Computed properties of HfZrGe2Se8 (I-4)

This crystal was built from ZrSiO4 (I41/a) by replacing O by Se, then replacing 50% of the Zr by Hf in an ordered pattern, then replacing Si by Ge.

How was it computed?
We optimised the atoms and lattice with plane-wave r2SCAN in VASP, keeping the symmetry. We then ran MVS (VASP) on the result. For comparison we relaxed it with PBEsol (VASP) and the machine-learned potential PET-OMAD-S.

Computing times, on virtual CPUs of a shared AMD EPYC server
Method | k-points | One run
r2SCAN (VASP) | 6×6×6 | 2.8 min on 8 CPUs
PBEsol (VASP) | 6×6×6 | 4.4 min on 2 CPUs
MVS (VASP) | 6×6×6 | 4.1 min on 4 CPUs
PET-OMAD-S | n/a | under 1 s on 1 CPU
One run is the wall time to compute the 12-atom cell from scratch, at fixed geometry with those k-points, plus any analysis of its bands, orbitals and charges, which differs between methods.

MVS is the meta-GGA “made very simple”, a forerunner of SCAN. The density of states is a broadened average over interpolated bands, and can be 20% or more from the value at the Fermi level itself.

Where are the atoms?
The crystal is tetragonal, I-4 (No. 82), with a = 6.272 Å, c = 13.986 Å. Its sites are Se 8g (0.224, 0.315, 0.0892), 8g (0.312, 0.277, 0.3381); Ge 2d (1/2, 0, 1/4), 2b (0, 0, 1/2); Hf 2c (0, 1/2, 1/4); Zr 2a (0, 0, 0).

What is known of its stability?
At 0 K, PET-OMAD-S finds no imaginary vibration in a supercell of 48 atoms.

What does the calculation predict?
Formation energy (eV/atom): r2SCAN gives −0.725, PBEsol gives −0.652, PET-OMAD-S gives −0.662
Volume per atom (Å³): r2SCAN gives 22.92, PBEsol gives 22.36, PET-OMAD-S gives 22.27
Bulk modulus (GPa): PET-OMAD-S gives 81
Density of states within 0.4 eV of E_F (states/eV per atom): r2SCAN gives 0.24, PBEsol gives 0.28, MVS gives 0.15

It has no band gap in r2SCAN, and the states at the Fermi level are mainly Se p.